Relaxed structures: K2AuSb

In K2AuSb, a fraction x of the Au atoms was replaced by Ag. Every composition used one cell of 8 atoms with 2 of these sites, and the atoms and the lattice relaxed.

K2AuSb (Cmcm), relaxed in PBE (VASP):
{"group": "Cmcm", "cell": {"a": 10.638, "b": 7.882, "c": 6.71}, "sites": [["Au", "4a", 0, 0, 0], ["K", "8g", 0.1709, 0.3314, 0.25], ["Sb", "4c", 0, 0.2656, 0.75]]}

K4AgAuSb2 (C2/m), relaxed in PBE (VASP):
{"group": "C2/m", "cell": {"a": 8.167, "b": 10.611, "c": 6.471, "beta": 90.58}, "sites": [["Ag", "2a", 0, 0, 0], ["Au", "2c", 0, 0, 0.5], ["K", "8j", 0.1567, 0.3279, 0.7462], ["Sb", "4i", 0.2346, 0.5, 0.2498]]}

K2AgSb (Cmcm), relaxed in PBE (VASP):
{"group": "Cmcm", "cell": {"a": 10.612, "b": 8.353, "c": 6.375}, "sites": [["Ag", "4a", 0, 0, 0], ["K", "8g", 0.1724, 0.3504, 0.25], ["Sb", "4c", 0, 0.2644, 0.75]]}
